Relaxed structures: Si8CGe7

One point defect at a time was put into Si8CGe7: Ge-on-Si antisite (site 2 of 6); Ge-on-Si antisite (site 3 of 6); Si vacancy (site 5 of 6). The perfect cell has 32 atoms. Its lattice was held, and the atoms relaxed.

A neutral Ge-on-Si antisite (site 2 of 6) in Si8CGe7 (Cm), 32-atom cell, relaxed in r2SCAN:
32
Lattice="0 -7.5987 0 -0.0107 3.7994 -6.5853 12.554 0 0.0204" pbc="T T T"
Ge 6.264 -1.903 -5.423
Ge 12.54 -1.891 -5.411
Ge 0.056 1.882 -5.443
Ge 6.275 1.924 -5.416
Ge 10.143 2.074 -5.363
Si 10.11 -2.126 -5.324
Si 3.844 -1.68 -5.347
Si 3.846 1.677 -5.346
Si 0.825 -3.796 -4.376
Ge 3.159 -3.8 -4.392
Si 7.374 -3.78 -4.374
C 9.389 -3.753 -4.361
Si 1.117 -0.009 -4.394
C 3.144 -0.007 -4.393
Si 7.085 0.006 -4.364
Ge 9.414 -0.042 -4.361
Si 10.022 -3.791 -2.456
Si 3.755 0 -2.453
Si 3.991 -3.805 -2.221
Ge 6.372 -3.798 -2.212
Ge 12.407 -3.804 -2.23
Ge 0.104 0.002 -2.233
Ge 6.133 0.006 -2.232
Si 10.272 0.009 -2.208
Si 0.728 -5.656 -1.084
Ge 3.114 -5.664 -1.091
Si 7.011 -5.738 -1.073
Ge 9.398 -5.726 -1.077
Si 0.743 -1.946 -1.104
Ge 3.127 -1.939 -1.096
Si 6.999 -1.854 -1.074
Ge 9.38 -1.864 -1.128

A neutral Ge-on-Si antisite (site 2 of 6) in Si8CGe7 (Cm), 32-atom cell, relaxed in PBEsol:
32
Lattice="0 -7.5801 0 -0.0104 3.7901 -6.5803 12.5224 0 0.0198" pbc="T T T"
Ge 6.242 -1.901 -5.412
Ge 12.503 -1.883 -5.4
Ge 0.054 1.876 -5.433
Ge 6.253 1.926 -5.403
Ge 10.112 2.081 -5.359
Si 10.081 -2.133 -5.317
Si 3.829 -1.665 -5.34
Si 3.83 1.662 -5.339
Si 0.829 -3.786 -4.367
Ge 3.16 -3.79 -4.396
Si 7.368 -3.768 -4.371
C 9.365 -3.747 -4.366
Si 1.129 -0.01 -4.395
C 3.137 -0.007 -4.396
Si 7.071 0.007 -4.357
Ge 9.397 -0.044 -4.363
Si 9.974 -3.78 -2.469
Si 3.721 -0.001 -2.466
Si 3.998 -3.798 -2.225
Ge 6.375 -3.79 -2.208
Ge 12.354 -3.796 -2.232
Ge 0.124 0.002 -2.233
Ge 6.096 0.006 -2.234
Si 10.265 0.011 -2.214
Si 6.992 -5.735 -1.065
Ge 9.378 -5.713 -1.074
Si 0.724 -5.634 -1.076
Ge 3.109 -5.65 -1.088
Si 0.74 -1.951 -1.099
Ge 3.124 -1.937 -1.094
Ge 9.358 -1.855 -1.131
Si 6.978 -1.839 -1.066

A neutral Ge-on-Si antisite (site 3 of 6) in Si8CGe7 (Cm), 32-atom cell, relaxed in r2SCAN:
32
Lattice="0 -7.5987 0 -0.0107 3.7994 -6.5853 12.554 0 0.0204" pbc="T T T"
Ge -0.003 -1.893 -5.434
Ge 6.256 -1.937 -5.434
Ge -0.003 1.893 -5.434
Ge 6.256 1.937 -5.434
Si 10.126 -2.124 -5.34
Si 3.837 -1.683 -5.347
Si 3.837 1.683 -5.347
Si 10.126 2.124 -5.34
Si 0.819 -3.799 -4.373
Ge 3.151 -3.799 -4.39
Si 7.379 -3.799 -4.385
C 9.413 -3.799 -4.387
Si 1.101 0 -4.396
C 3.135 0 -4.396
Ge 7.106 0 -4.37
Ge 9.477 0 -4.385
Si 3.746 0 -2.455
Si 10.028 -3.799 -2.447
Si 3.993 -3.799 -2.222
Ge 6.379 -3.799 -2.218
Ge 12.41 -3.799 -2.224
Ge 0.107 0 -2.226
Ge 6.121 0 -2.212
Si 10.277 0 -2.205
Si 0.734 -5.655 -1.086
Ge 3.118 -5.662 -1.093
Si 7.008 -5.743 -1.076
Ge 9.395 -5.735 -1.084
Si 0.734 -1.943 -1.086
Ge 3.118 -1.937 -1.093
Si 7.008 -1.856 -1.076
Ge 9.395 -1.864 -1.084

A neutral Ge-on-Si antisite (site 3 of 6) in Si8CGe7 (Cm), 32-atom cell, relaxed in PBEsol:
32
Lattice="0 -7.5801 0 -0.0104 3.7901 -6.5803 12.5224 0 0.0198" pbc="T T T"
Ge -0.007 -1.885 -5.423
Ge 6.233 -1.936 -5.423
Ge -0.007 1.885 -5.423
Ge 6.233 1.936 -5.423
Si 10.096 -2.133 -5.335
Si 3.82 -1.665 -5.34
Si 3.82 1.665 -5.34
Si 10.096 2.133 -5.335
Si 0.822 -3.79 -4.364
Ge 3.152 -3.79 -4.395
Si 7.375 -3.79 -4.385
C 9.388 -3.79 -4.391
Si 1.111 0 -4.395
C 3.126 0 -4.398
Ge 7.097 0 -4.36
Ge 9.467 0 -4.391
Si 9.977 -3.79 -2.46
Si 3.71 0 -2.466
Si 4.002 -3.79 -2.227
Ge 6.384 -3.79 -2.217
Ge 12.356 -3.79 -2.227
Ge 0.129 0 -2.224
Ge 6.082 0 -2.214
Si 10.27 0 -2.21
Si 6.988 -5.738 -1.069
Ge 9.375 -5.723 -1.082
Si 0.73 -5.631 -1.08
Ge 3.114 -5.644 -1.09
Si 0.73 -1.949 -1.08
Ge 3.114 -1.936 -1.09
Ge 9.375 -1.857 -1.082
Si 6.988 -1.842 -1.069
